Computed properties of FePdSn3Pb (C2)

This crystal was modelled from FePdPb4 (I422; itself made from RhPb2 by substitution) by replacing 75% of the Pb by Sn in an ordered pattern.

Method
The DFT code relaxed the cell in PBEsol, with the DFT code's soft PAW datasets, plane waves to 420 eV, Gaussian smearing of 0.1 eV. A copy was also relaxed with the machine-learned potential SevenNet-0.

Computing times, on virtual CPUs of a shared Intel Xeon (Granite Rapids) server
Method | k-points | One run
PBEsol | 8×8×8 | 1.9 min on 6 CPUs
SevenNet-0 | n/a | under 1 s on 1 CPU
One run is the wall time to compute the 6-atom cell from scratch, at fixed geometry with those k-points, plus any analysis of its bands, orbitals and charges, which differs between methods.

The density of states is a broadened average over interpolated bands, and can be 20% or more from the value at the Fermi level itself. Bulk FePdSn3Pb was computed with parallel spins. At its relaxed geometry under PBEsol, the lower of two antiparallel starts ends within 15 meV per magnetic atom, so the true order is left open.

Structure
The crystal is monoclinic (C2). Its primitive cell in fractional coordinates:
a, b, c = 5.382, 5.382, 5.442 Å; α, β, γ = 105.5°, 105.5°, 117.07°
Fe 0.4963 0.5037 0
Pd 0.9948 0.0052 0
Sn 0.4203 0.5797 0.5
Sn 0.5843 0.0871 0.1735
Sn 0.9129 0.4157 0.8265
Pb 0.0914 0.9086 0.5

Properties
Property | PBEsol | SevenNet-0
Formation energy (eV/atom) | −0.120 | −0.101
Spin moment per atom (μB) | 0.25 | n/a
Volume per atom (Å³) | 20.10 | 21.48
Bulk modulus (GPa) | n/a | 68
Density of states within 0.4 eV of E_F (states/eV per atom) | 0.64 | n/a

It has no band gap in PBEsol.

Stability
At 0 K, SevenNet-0 finds no imaginary vibration in a supercell of 48 atoms. Its PBEsol energy of mixing from FePdPb4 and FePdSn4 in the I422 structure is +18 meV/atom.